Relaxed structures: PdAg5Sn2

Biaxial strain was applied to PdAg5Sn2 in the (100) plane. Positive strain is tensile. Indices refer to the conventional cell of the ordered crystal (Pmm2). The atoms and the rest of the lattice relaxed, so that the only stress is the imposed one.

PdAg5Sn2 (Pmm2), +1% biaxial strain in the (100) plane, relaxed in PBE (VASP):
{"group": "Pmm2", "cell": {"a": 4.74, "b": 6.029, "c": 5.321}, "sites": [["Ag", "1b", 0, 0.5, 0.3251], ["Ag", "2g", 0, 0.2475, 0.844], ["Ag", "2h", 0.5, 0.2448, 0.156], ["Pd", "1c", 0.5, 0, 0.6516], ["Sn", "1a", 0, 0, 0.3587], ["Sn", "1d", 0.5, 0.5, 0.6646]]}

PdAg5Sn2 (Pmm2), +2% biaxial strain in the (100) plane, relaxed in PBE (VASP):
{"group": "Pmm2", "cell": {"a": 4.7, "b": 6.089, "c": 5.374}, "sites": [["Ag", "1b", 0, 0.5, 0.3229], ["Ag", "2g", 0, 0.2472, 0.8435], ["Ag", "2h", 0.5, 0.2439, 0.1567], ["Pd", "1c", 0.5, 0, 0.6516], ["Sn", "1a", 0, 0, 0.36], ["Sn", "1d", 0.5, 0.5, 0.6651]]}

PdAg5Sn2 (Pmm2), +3% biaxial strain in the (100) plane, relaxed in PBE (VASP):
{"group": "Pmm2", "cell": {"a": 4.66, "b": 6.149, "c": 5.427}, "sites": [["Ag", "1b", 0, 0.5, 0.3205], ["Ag", "2g", 0, 0.2467, 0.843], ["Ag", "2h", 0.5, 0.2429, 0.1576], ["Pd", "1c", 0.5, 0, 0.6517], ["Sn", "1a", 0, 0, 0.3613], ["Sn", "1d", 0.5, 0.5, 0.6654]]}

PdAg5Sn2 (Pmm2), +3% biaxial strain in the (100) plane, other dimensions held, relaxed in PBE (VASP):
{"group": "Pmm2", "cell": {"a": 4.783, "b": 6.149, "c": 5.427}, "sites": [["Ag", "1b", 0, 0.5, 0.3199], ["Ag", "2g", 0, 0.2466, 0.8445], ["Ag", "2h", 0.5, 0.2433, 0.1559], ["Pd", "1c", 0.5, 0, 0.6503], ["Sn", "1a", 0, 0, 0.3642], ["Sn", "1d", 0.5, 0.5, 0.6648]]}
